BeHgZn3Se5 (C222)

This crystal was built from BeHgZn3Te5 (Imm2; itself made from ZnTe by substitution) by replacing Te by Se, then rearranging the Zn and Hg atoms into a pattern of space group C2.

How was it computed?
HSE06: hybrid DFT (VASP), gave the structure
r2SCAN: meta-GGA DFT (VASP), relaxed for itself

Computing times, on virtual CPUs of a shared Intel Xeon server
Method | k-points | One run
HSE06 (VASP) | 2×2×2 | 11 min on 16 CPUs
r2SCAN (VASP) | 4×4×4 | 5.4 min on 16 CPUs
HLE17 (VASP) | 4×4×4 | 7.3 min on 8 CPUs
HSE12 (VASP) | 2×2×2 | 8.6 min on 16 CPUs
One run is the wall time to compute the 20-atom cell from scratch, at fixed geometry with those k-points, plus any analysis of its bands, orbitals and charges, which differs between methods. Semilocal runs correct the energies, forces and stresses of HSE06 (VASP) for a coarse k-mesh, and a single run's time leaves them out.

Spin-orbit coupling is left out of the properties listed below, though the crystal holds Hg. The HSE06 k-mesh is coarse, which can put its gap about 0.1 eV off.

Where are the atoms?
The crystal is orthorhombic (C222). Its primitive cell in extended XYZ format, in Å:
20
Lattice="-3.9928 3.9928 0 -3.9945 -3.9945 0 1.9972 1.9972 14.3746" pbc="T T T"
Be -1.997 -1.997 0
Be -1.996 1.996 0
Zn 0 0 2.699
Zn 0 0 8.608
Zn -3.994 -0.001 8.649
Zn -1.997 -1.997 11.675
Zn -1.996 1.996 5.726
Zn -1.997 -1.997 5.767
Hg -3.994 -0.001 2.789
Hg -1.996 1.996 11.585
Se -4.002 2.127 4.317
Se -3.985 -2.128 4.317
Se -1.977 3.974 7.187
Se -2.016 0.019 7.187
Se -4.124 2.005 10.057
Se 0.131 1.988 10.057
Se -1.995 4.061 13.22
Se -1.998 -0.069 13.22
Se -6.058 -0.002 1.155
Se -1.929 0 1.155

What is known of its stability?
At 0 K, the machine-learned potential PET-OMat-S finds no imaginary vibration in a supercell of 80 atoms. In HSE06 another ordering, of space group C2, lies 3 meV/atom lower.

What does the calculation predict?
Band gap (eV): HSE06 gives 2.00, r2SCAN gives 1.48
Formation energy (eV/atom): HSE06 gives −0.734, r2SCAN gives −0.707
Volume per atom (Å³): HSE06 gives 22.93, r2SCAN gives 22.78

In HSE06 the gap is direct in this ordered cell; the valence edge is mainly Se p; the conduction edge is mainly Se s and Zn s. Local-orbital PBEsol in the program GPAW disagrees on the band gap, giving 0.89 eV.